Crystal record: BaCdSn2O6 (R3)

BaCdSn2O6 was derived from CaSnO3 (R-3) by replacing 50% of the Ca by Cd in an ordered pattern, then replacing Ca by Ba.

Method
Structure relaxed by PBE in the program VASP. Also run on that structure: the hybrid HSE06@PBE (GPAW). Relaxed separately: the machine-learned potential MACE-MPA-0.

Computing times, on virtual CPUs of a shared server
Method | k-points | One run
PBE (VASP) | 7×7×7 | not given
HSE06@PBE (GPAW) | 4×4×4 | 7.1 min on 6 CPUs
MACE-MPA-0 | n/a | under 1 s on 1 CPU
One run is the wall time to compute the 10-atom cell from scratch, at fixed geometry with those k-points, plus any analysis of its bands, orbitals and charges, which differs between methods.

Properties
Band gap (eV): PBE gives 1.25, HSE06@PBE gives 2.65
Formation energy (eV/atom): PBE gives −1.761
Volume per atom (Å³): PBE gives 15.06, MACE-MPA-0 gives 15.02
Bulk modulus (GPa): MACE-MPA-0 gives 96
Harmonic-mean electron mass (m_e): PBE gives 0.214

In PBE the gap is indirect; the valence edge is mainly O p; the conduction edge is mainly Sn s, O s and Cd s. mBJ in the program VASP has no result, as it failed a test of convergence.

Stability
At 0 K, MACE-MPA-0 finds no imaginary vibration in a supercell of 80 atoms.

Structure
The crystal is trigonal (R3). Its primitive cell in fractional coordinates:
a, b, c = 6.307, 6.307, 6.307 Å; α, β, γ = 53.55°, 53.55°, 53.55°
O 0.4426 0.0612 0.7818
O 0.0612 0.7818 0.4426
O 0.7818 0.4426 0.0612
O 0.5606 0.0192 0.148
O 0.148 0.5606 0.0192
O 0.0192 0.148 0.5606
Cd 0.3651 0.3651 0.3651
Ba 0.623 0.623 0.623
Sn 0.1572 0.1572 0.1572
Sn 0.8413 0.8413 0.8413

Ba has 6 O at 2.59 to 2.85 Å; Cd has 6 O at 2.29 to 2.55 Å; Sn has 6 O at 2.07 to 2.18 Å.